Computed properties of Zn6P3Br2Cl (P31m)

Zn6P3Br2Cl was derived from Zn2PBr (P3m1; itself made from ZnO by substitution) by replacing 33.3% of the Br by Cl in an ordered pattern.

We optimised the atoms and lattice with plane-wave PBE+D3(BJ) in our DFT code, keeping the symmetry. We then ran the hybrid HSE06 (our DFT code) on the result. For comparison we relaxed it with r2SCAN+D4+SOC (our DFT code).

Computing times, on virtual CPUs of a shared Intel Xeon (Granite Rapids) server
Method | k-points | One run
PBE+D3(BJ) (our DFT code) | 4×4×4 | 59 s on 1 CPU
r2SCAN+D4+SOC (our DFT code) | 4×4×4 | 1.7 min on 6 CPUs
HSE06 (our DFT code) | 2×2×2 | 2.1 min on 1 CPU
One run is the wall time to compute the 12-atom cell from scratch, at fixed geometry with those k-points, plus any analysis of its bands, orbitals and charges, which differs between methods.

The formation energy's elemental references include the Br2 molecule and orthorhombic P.

{"space_group": "P31m (No. 157)", "abc_angstrom": [6.877, 6.877, 6.746], "angles": [90, 90, 120], "sites": [["P", "3c", 0, 0.6673, 0.3973], ["Zn", "1a", 0, 0, 0.4275], ["Zn", "2b", 0.3333, 0.6667, 0.4205], ["Zn", "3c", 0, 0.6746, 0.0633], ["Cl", "1a", 0, 0, 0.8871], ["Br", "2b", 0.3333, 0.6667, 0.8721]]}

Band gap (eV): PBE+D3(BJ) gives 0.00, HSE06 gives 0.65, r2SCAN+D4+SOC gives 0.13
Formation energy (eV/atom): PBE+D3(BJ) gives −0.416, r2SCAN+D4+SOC gives −0.551
Volume per atom (Å³): PBE+D3(BJ) gives 23.03, r2SCAN+D4+SOC gives 23.09

It has no band gap in PBE+D3(BJ). Local-orbital PBEsol+D3(BJ) in the program SIESTA disagrees on the formation energy, giving −0.257 eV/atom.

At 0 K, the machine-learned potential PET-OMat-S+D3(BJ) finds no imaginary vibration at the zone centre.